Relaxed structures: CoNi5O6

Biaxial strain was applied to CoNi5O6 in the (0001) plane. Positive strain is tensile. Indices refer to the conventional cell of the ordered crystal (P-3m1). On the cubic axes of the simpler crystal in which Co and Ni aren't told apart, (0001) is of the type {111}. The atoms and the rest of the lattice relaxed, so that the only stress is the imposed one.

CoNi5O6 (P-3m1), -1.2% biaxial strain in the (0001) plane, spin-polarized, relaxed in PBEsol (GPAW):
{"group": "P-3m1", "cell": {"a": 2.868, "c": 14.692}, "sites": [["Co", "1a", 0, 0, 0], ["Ni", "1b", 0, 0, 0.5], ["Ni", "2d", "1/3", "2/3", 0.1699], ["Ni", "2d", "1/3", "2/3", 0.6651], ["O", "2c", 0, 0, 0.2523], ["O", "2d", "1/3", "2/3", 0.4174], ["O", "2d", "1/3", "2/3", 0.9132]]}

CoNi5O6 (P-3m1), +1.2% biaxial strain in the (0001) plane, spin-polarized, relaxed in PBEsol (GPAW):
{"group": "P-3m1", "cell": {"a": 2.938, "c": 14.242}, "sites": [["Co", "1a", 0, 0, 0], ["Ni", "1b", 0, 0, 0.5], ["Ni", "2d", "1/3", "2/3", 0.1699], ["Ni", "2d", "1/3", "2/3", 0.6651], ["O", "2c", 0, 0, 0.2524], ["O", "2d", "1/3", "2/3", 0.4175], ["O", "2d", "1/3", "2/3", 0.9132]]}

CoNi5O6 (P-3m1), +2.4% biaxial strain in the (0001) plane, spin-polarized, relaxed in PBEsol (GPAW):
{"group": "P-3m1", "cell": {"a": 2.973, "c": 14.021}, "sites": [["Co", "1a", 0, 0, 0], ["Ni", "1b", 0, 0, 0.5], ["Ni", "2d", "1/3", "2/3", 0.1699], ["Ni", "2d", "1/3", "2/3", 0.6651], ["O", "2c", 0, 0, 0.2523], ["O", "2d", "1/3", "2/3", 0.4174], ["O", "2d", "1/3", "2/3", 0.9133]]}

CoNi5O6 (P-3m1), +2.4% biaxial strain in the (0001) plane, other dimensions held, spin-polarized, relaxed in PBEsol (GPAW):
{"group": "P-3m1", "cell": {"a": 2.973, "c": 14.467}, "sites": [["Co", "1a", 0, 0, 0], ["Ni", "1b", 0, 0, 0.5], ["Ni", "2d", "1/3", "2/3", 0.1699], ["Ni", "2d", "1/3", "2/3", 0.6651], ["O", "2c", 0, 0, 0.2524], ["O", "2d", "1/3", "2/3", 0.4175], ["O", "2d", "1/3", "2/3", 0.9133]]}
